Relaxed structures: Ge3SiO8

In Ge3SiO8, a fraction x of the Ge atoms was replaced by Sn. Every composition used one cell of 12 atoms with 3 of these sites, and the atoms and the lattice relaxed.

Ge3SiO8 (P2/m), relaxed in vdW-DF3-opt1 (Quantum ESPRESSO):
{"group": "P2/m", "cell": {"a": 4.363, "b": 2.839, "c": 8.748, "beta": 90.33}, "sites": [["Ge", "1e", 0.5, 0.5, 0], ["Ge", "2m", 0.0006, 0, 0.2571], ["O", "2m", 0.3046, 0, 0.0985], ["O", "2m", 0.3146, 0, 0.5912], ["O", "2n", 0.1924, 0.5, 0.8422], ["O", "2n", 0.2056, 0.5, 0.3554], ["Si", "1h", 0.5, 0.5, 0.5]]}

SnGe2SiO8 (P2/m), relaxed in vdW-DF3-opt1 (Quantum ESPRESSO):
{"group": "P2/m", "cell": {"a": 4.421, "b": 2.931, "c": 9.002, "beta": 90.19}, "sites": [["Ge", "2m", 0.0007, 0, 0.2688], ["O", "2m", 0.2812, 0, 0.1083], ["O", "2m", 0.3148, 0, 0.5877], ["O", "2n", 0.1877, 0.5, 0.8251], ["O", "2n", 0.2094, 0.5, 0.3619], ["Si", "1h", 0.5, 0.5, 0.5], ["Sn", "1e", 0.5, 0.5, 0]]}

Sn3SiO8 (P2/m), unstable to distortion according to a learned potential, relaxed in r2SCAN (our DFT code):
{"group": "P2/m", "cell": {"a": 4.593, "b": 3.087, "c": 9.281, "beta": 91.12}, "sites": [["O", "2m", 0.3037, 0, 0.1026], ["O", "2m", 0.3213, 0, 0.5843], ["O", "2n", 0.188, 0.5, 0.8368], ["O", "2n", 0.2296, 0.5, 0.3671], ["Si", "1h", 0.5, 0.5, 0.5], ["Sn", "1e", 0.5, 0.5, 0], ["Sn", "2m", 0.0074, 0, 0.2676]]}

Sn3SiO8 (P2/m), unstable to distortion according to a learned potential, relaxed in vdW-DF3-opt1 (Quantum ESPRESSO):
{"group": "P2/m", "cell": {"a": 4.612, "b": 3.115, "c": 9.334, "beta": 91.07}, "sites": [["O", "2m", 0.3032, 0, 0.1023], ["O", "2m", 0.3221, 0, 0.5835], ["O", "2n", 0.1884, 0.5, 0.8361], ["O", "2n", 0.23, 0.5, 0.3671], ["Si", "1h", 0.5, 0.5, 0.5], ["Sn", "1e", 0.5, 0.5, 0], ["Sn", "2m", 0.0069, 0, 0.2681]]}
